Crystal record: Fe4NiPd3B8 (Cm)

This crystal was built from FeNiB2 (Pmn21; itself made from FeB by substitution) by replacing 75% of the Ni by Pd in an ordered pattern.

Structure relaxed by PBE in the program VASP. Relaxed separately: the machine-learned potential MACE-MPA-0 and r2SCAN (our DFT code).

Computing times, on virtual CPUs of a shared Intel Xeon (Granite Rapids) server
Method | k-points | One run
PBE (VASP) | 7×7×7 | not given
r2SCAN (our DFT code) | 7×7×7 | 2.5 min on 4 CPUs
MACE-MPA-0 | n/a | under 1 s on 1 CPU
One run is the wall time to compute the 16-atom cell from scratch, at fixed geometry with those k-points, plus any analysis of its bands, orbitals and charges, which differs between methods.

The density of states is a broadened average over interpolated bands, and can be 20% or more from the value at the Fermi level itself. The orbitals' densities at the program's own Fermi level add up to more than the PBE density of states. Two such values in three are over 10% too low, and some by half. The properties listed below are for a state with no moment on Fe or Ni.

The crystal is monoclinic (Cm). Its primitive cell in POSCAR format:
Fe4NiPd3B8
1.0
3.14 0.0205 4.0661
-3.14 0.0205 4.0661
0 -5.5346 -0.0266
B Fe Pd Ni
8 4 3 1
Direct
0.9456 0.9456 0.2508
0.4323 0.4323 0.2494
0.305 0.8106 0.1881
0.8106 0.305 0.1881
0.4376 0.9402 0.7521
0.9402 0.4376 0.7521
0.8028 0.8028 0.8182
0.3016 0.3016 0.8098
0.5625 0.0675 0.0673
0.0675 0.5625 0.0673
0.5648 0.5648 0.9412
0.0641 0.0641 0.9349
0.6925 0.6925 0.4139
0.6897 0.1941 0.5795
0.1941 0.6897 0.5795
0.1893 0.1893 0.4079

Property | Method and value
Formation energy (eV/atom) | PBE gives −0.208, MACE-MPA-0 gives −0.152, r2SCAN gives −0.077
Volume per atom (Å³) | PBE gives 8.83, MACE-MPA-0 gives 8.93, r2SCAN gives 8.66
Bulk modulus (GPa) | MACE-MPA-0 gives 192
Density of states within 0.4 eV of E_F (states/eV per atom) | PBE gives 0.39, r2SCAN gives 0.29

It has no band gap in PBE, and the states at the Fermi level are mainly Fe d.

At 0 K, MACE-MPA-0 finds no imaginary vibration in a supercell of 64 atoms. Its PBE energy of mixing from FeNiB2 and FePdB2 in the Pmn21 structure is +18 meV/atom.